Relaxed structures: Cr2B

Superlattices of Cr2B and Cr2C were built with (001) interfaces. Each has n planes of B and then n of C, and n was varied. Each stands free: its atoms and lattice relaxed, so the two kinds of layer share one in-plane lattice. The two pure crystals are given unstrained, in the same structure.

Cr2B (I4/mcm), relaxed in r2SCAN+rVV10:
{"group": "I4/mcm", "cell": {"a": 5.1, "c": 4.237}, "sites": [["B", "4a", 0, 0, 0.25], ["Cr", "8h", 0.1659, 0.3341, 0.5]]}

Cr2B (I4/mcm), relaxed in HSE06:
{"group": "I4/mcm", "cell": {"a": 5.074, "c": 4.218}, "sites": [["B", "4a", 0, 0, 0.25], ["Cr", "8h", 0.1676, 0.3324, 0.5]]}

Cr2B (I4/mcm), relaxed in HSE12:
{"group": "I4/mcm", "cell": {"a": 5.06, "c": 4.211}, "sites": [["B", "4a", 0, 0, 0.25], ["Cr", "8h", 0.168, 0.332, 0.5]]}

Cr4BC (P4/nbm), 1 + 1 superlattice, relaxed in PBEsol:
{"group": "P4/nbm", "origin": 2, "cell": {"a": 5.009, "c": 4.248}, "sites": [["B", "2a", 0.25, 0.25, 0], ["C", "2b", 0.25, 0.25, 0.5], ["Cr", "8m", 0.0822, 0.5822, 0.7452]]}

Cr4BC (P4/nbm), 1 + 1 superlattice, relaxed in r2SCAN+rVV10:
{"group": "P4/nbm", "origin": 2, "cell": {"a": 5.025, "c": 4.254}, "sites": [["B", "2a", 0.25, 0.25, 0], ["C", "2b", 0.25, 0.25, 0.5], ["Cr", "8m", 0.082, 0.582, 0.7454]]}

Cr4BC (P4/nbm), 1 + 1 superlattice, relaxed in HSE06:
{"group": "P4/nbm", "origin": 2, "cell": {"a": 4.996, "c": 4.233}, "sites": [["B", "2a", 0.25, 0.25, 0], ["C", "2b", 0.25, 0.25, 0.5], ["Cr", "8m", 0.0807, 0.5807, 0.7441]]}

Cr4BC (P4/nbm), 1 + 1 superlattice, relaxed in HSE12:
{"group": "P4/nbm", "origin": 2, "cell": {"a": 4.982, "c": 4.225}, "sites": [["B", "2a", 0.25, 0.25, 0], ["C", "2b", 0.25, 0.25, 0.5], ["Cr", "8m", 0.0805, 0.5805, 0.7438]]}

Cr4BC (P4/mbm), 2 + 2 superlattice, relaxed in PBEsol:
{"group": "P4/mbm", "cell": {"a": 5.008, "c": 8.514}, "sites": [["B", "4e", 0, 0, 0.1201], ["C", "4e", 0, 0, 0.3612], ["Cr", "4g", 0.1627, 0.6627, 0], ["Cr", "4h", 0.1739, 0.6739, 0.5], ["Cr", "8k", 0.1676, 0.3324, 0.252]]}

Cr4BC (P4/mbm), 2 + 2 superlattice, relaxed in r2SCAN+rVV10:
{"group": "P4/mbm", "cell": {"a": 5.025, "c": 8.527}, "sites": [["B", "4e", 0, 0, 0.1201], ["C", "4e", 0, 0, 0.3596], ["Cr", "4g", 0.1632, 0.6632, 0], ["Cr", "4h", 0.1748, 0.6748, 0.5], ["Cr", "8k", 0.1676, 0.3324, 0.2518]]}

Cr4BC (P4/mbm), 2 + 2 superlattice, relaxed in HSE06:
{"group": "P4/mbm", "cell": {"a": 4.996, "c": 8.484}, "sites": [["B", "4e", 0, 0, 0.1215], ["C", "4e", 0, 0, 0.3585], ["Cr", "4g", 0.1652, 0.6652, 0], ["Cr", "4h", 0.1768, 0.6768, 0.5], ["Cr", "8k", 0.1684, 0.3316, 0.2522]]}

Cr4BC (P4/mbm), 2 + 2 superlattice, relaxed in HSE12:
{"group": "P4/mbm", "cell": {"a": 4.988, "c": 8.45}, "sites": [["B", "4e", 0, 0, 0.1233], ["C", "4e", 0, 0, 0.357], ["Cr", "4g", 0.1665, 0.6665, 0], ["Cr", "4h", 0.1773, 0.6773, 0.5], ["Cr", "8k", 0.1678, 0.3322, 0.2524]]}

Cr2C (I4/mcm), relaxed in r2SCAN+rVV10:
{"group": "I4/mcm", "cell": {"a": 4.84, "c": 4.513}, "sites": [["C", "4a", 0, 0, 0.25], ["Cr", "8h", 0.1738, 0.3262, 0.5]]}

Cr2C (I4/mcm), relaxed in HSE06:
{"group": "I4/mcm", "cell": {"a": 4.773, "c": 4.56}, "sites": [["C", "4a", 0, 0, 0.25], ["Cr", "8h", 0.1748, 0.3252, 0.5]]}

Cr2C (I4/mcm), relaxed in HSE12:
{"group": "I4/mcm", "cell": {"a": 4.743, "c": 4.591}, "sites": [["C", "4a", 0, 0, 0.25], ["Cr", "8h", 0.1753, 0.3247, 0.5]]}
